Computed properties of GaBiCl6 (P312)

GaBiCl6 was built from InSbCl6 (P1) by replacing Sb by Bi, then replacing In by Ga.

Method
The geometry is from HSE06+D3 (VASP, 450 eV cutoff) under symmetry constraints. Single-point runs followed with mTASK (VASP). Values from r2SCAN+D3(BJ) (our DFT code) and the machine-learned potential SevenNet-0+D3(BJ) follow a separate relaxation.

Computing times, on virtual CPUs of a shared AMD EPYC server
Method | k-points | One run
HSE06+D3 (VASP) | 2×2×2 | not given
r2SCAN+D3(BJ) (our DFT code) | 4×4×4 | 29 s on 1 CPU
mBJ (VASP) | 4×4×4 | not given
mTASK (VASP) | 4×4×4 | not given
MN12-SX (VASP) | 2×3×3 | not given
SevenNet-0+D3(BJ) | n/a | under 1 s on 1 CPU
One run is the wall time to compute the 8-atom cell from scratch, at fixed geometry with those k-points, plus any analysis of its bands, orbitals and charges, which differs between methods. Semilocal runs correct the energies, forces and stresses of HSE06+D3 (VASP) for a coarse k-mesh, and a single run's time leaves them out.

Spin-orbit coupling is left out of the properties listed below, though the crystal holds Bi. HSE06+D3 (VASP): In tests on layered crystals, this functional mostly had a layer's own lattice within 1%, but put the layers 2 to 3% too far apart. mTASK is a more strongly nonlocal form of the meta-GGA TASK, made for the gaps of low-dimensional materials. The HSE06+D3 k-mesh is coarse, which can put its gap about 0.1 eV off.

Structure
{"space_group": "P312 (No. 149)", "abc_angstrom": [6.571, 6.571, 6.138], "angles": [90, 90, 120], "sites": [["Cl", "6l", 0.3726, 0.3302, 0.2287], ["Ga", "1e", 0.6667, 0.3333, 0], ["Bi", "1a", 0, 0, 0]]}

Ga has 6 Cl at 2.38 Å; Bi has 6 Cl at 2.71 Å.

Stability
At 0 K, HSE06+D3 finds no imaginary vibration at the zone centre, though r2SCAN+D3(BJ) finds a vibration that is very soft or unstable.

Properties
Property | Method and value
Band gap (eV) | HSE06+D3 gives 4.56, r2SCAN+D3(BJ) gives 3.73, mTASK gives 4.84
Formation energy (eV/atom) | r2SCAN+D3(BJ) gives −1.255, SevenNet-0+D3(BJ) gives −1.179
Volume per atom (Å³) | HSE06+D3 gives 28.69, r2SCAN+D3(BJ) gives 27.77, SevenNet-0+D3(BJ) gives 28.12
Bulk modulus (GPa) | SevenNet-0+D3(BJ) gives 12
Harmonic-mean electron mass (m_e) | mTASK gives 1.949
Shear modulus (GPa) | SevenNet-0+D3(BJ) gives 5

In HSE06+D3 the gap is indirect; the conduction edge is mainly Ga s and Cl p. rVV10 in our DFT code disagrees on the harmonic-mean electron mass, giving 0.801 m_e.